Relaxed structures: Mo3S5Te

Sheets with different numbers of layers were taken from layered Mo3S5Te, stacked as in the bulk. Each sheet stands free in vacuum, and its atoms and in-plane lattice relaxed.

Mo3S5Te (Cm), relaxed in rVV10 (our DFT code):
{"group": "Cm", "cell": {"a": 13.055, "b": 3.282, "c": 10.0, "beta": 122.8}, "sites": [["Mo", "2a", 0.005, 0, 0.0057], ["Mo", "2a", 0.1726, 0.5, 0.3329], ["Mo", "2a", 0.3317, 0, 0.6593], ["S", "2a", 0.0106, 0, 0.2525], ["S", "2a", 0.0486, 0.5, 0.8635], ["S", "2a", 0.169, 0.5, 0.5725], ["S", "2a", 0.2256, 0, 0.1983], ["S", "2a", 0.3913, 0.5, 0.5312], ["Te", "2a", 0.3096, 0, 0.9182]]}

Mo3S5Te (Cm), relaxed in r2SCAN+D3(BJ) (our DFT code):
{"group": "Cm", "cell": {"a": 12.978, "b": 3.232, "c": 9.891, "beta": 123.11}, "sites": [["Mo", "2a", 0.0048, 0, 0.0055], ["Mo", "2a", 0.1724, 0.5, 0.3329], ["Mo", "2a", 0.3318, 0, 0.6596], ["S", "2a", 0.0113, 0, 0.2522], ["S", "2a", 0.048, 0.5, 0.8638], ["S", "2a", 0.1699, 0.5, 0.5725], ["S", "2a", 0.2244, 0, 0.1983], ["S", "2a", 0.3902, 0.5, 0.5315], ["Te", "2a", 0.3111, 0, 0.9178]]}

A sheet of Mo3S5Te (Cm), 1 layer, relaxed in HSE06+D3 (VASP):
9
Lattice="8.4078 -0.0002 0 -0.6072 3.1374 0 0 0 16.5707" pbc="T T F"
S 1.794 0.347 6.529
S 4.213 2.443 6.545
S 7.202 1.394 6.633
Mo 0.039 0.008 8.117
Mo 5.362 1.038 8.112
Mo 2.399 2.092 8.054
S 1.857 0.359 9.605
S 4.144 2.43 9.621
Te 7.198 1.393 10.049

A sheet of Mo3S5Te (Cm), 1 layer, relaxed in rVV10 (our DFT code):
9
Lattice="8.6154 -0.0009 0 -0.6225 3.2163 0 0 0 16.5707" pbc="T T F"
S 1.839 0.356 6.497
S 4.318 2.504 6.515
S 7.378 1.428 6.612
Mo 2.458 2.144 8.049
Mo 0.043 0.008 8.115
Mo 5.491 1.063 8.112
S 1.903 0.368 9.627
S 4.245 2.49 9.646
Te 7.376 1.428 10.092

A sheet of Mo3S5Te (Cm), 1 layer, relaxed in r2SCAN+D3(BJ) (our DFT code):
9
Lattice="8.5061 0.0005 0 -0.6141 3.1728 0 0 0 16.5707" pbc="T T F"
S 1.816 0.351 6.521
S 4.263 2.471 6.538
S 7.285 1.41 6.634
Mo 0.042 0.008 8.117
Mo 5.422 1.049 8.113
Mo 2.428 2.116 8.052
S 1.879 0.364 9.607
S 4.192 2.457 9.625
Te 7.282 1.409 10.058

A sheet of Mo3S5Te (Cm), 2 layers, relaxed in HSE06+D3 (VASP):
18
Lattice="8.408 0 0 -0.6072 3.1371 0 0 0 23.0418" pbc="T T F"
S 1.786 0.346 6.473
S 4.197 2.44 6.487
S 7.188 1.391 6.57
Mo 2.387 2.089 8.002
Mo 0.027 0.005 8.053
Mo 5.346 1.035 8.052
S 1.841 0.356 9.551
S 4.134 2.427 9.566
Te 7.185 1.391 9.977
S 3.711 0.718 13.072
S 0.692 1.761 13.058
S 6.089 2.806 13.171
Mo 1.9 0.368 14.584
Mo 7.342 1.421 14.646
Mo 4.249 2.45 14.643
S 0.75 1.772 16.134
S 3.642 0.705 16.152
Te 6.091 2.806 16.577

A sheet of Mo3S5Te (Cm), 2 layers, relaxed in rVV10 (our DFT code):
18
Lattice="8.6243 -0.0005 0 -0.623 3.2189 0 0 0 23.0418" pbc="T T F"
S 1.843 0.357 6.479
S 4.309 2.504 6.494
S 7.376 1.428 6.582
Mo 2.455 2.145 8.036
Mo 0.039 0.008 8.083
Mo 5.485 1.062 8.086
S 1.895 0.367 9.613
S 4.246 2.491 9.63
Te 7.376 1.428 10.044
S 3.8 0.736 13
S 0.707 1.807 12.989
S 6.236 2.877 13.122
Mo 1.944 0.376 14.543
Mo 7.529 1.457 14.612
Mo 4.347 2.511 14.608
S 3.727 0.721 16.141
S 0.765 1.818 16.121
Te 6.24 2.877 16.585

A sheet of Mo3S5Te (Cm), 2 layers, relaxed in r2SCAN+D3(BJ) (our DFT code):
18
Lattice="8.5067 0.0007 0 -0.614 3.1726 0 0 0 23.0418" pbc="T T F"
S 1.812 0.351 6.516
S 4.246 2.467 6.531
S 7.272 1.407 6.617
Mo 0.033 0.006 8.1
Mo 5.407 1.047 8.1
Mo 2.417 2.114 8.052
S 1.864 0.361 9.606
S 4.185 2.456 9.622
Te 7.27 1.407 10.026
S 3.753 0.726 13.013
S 0.701 1.781 13
S 6.157 2.837 13.127
Mo 1.921 0.372 14.532
Mo 7.43 1.438 14.599
Mo 4.294 2.477 14.595
S 3.681 0.712 16.107
S 0.759 1.793 16.087
Te 6.16 2.838 16.537
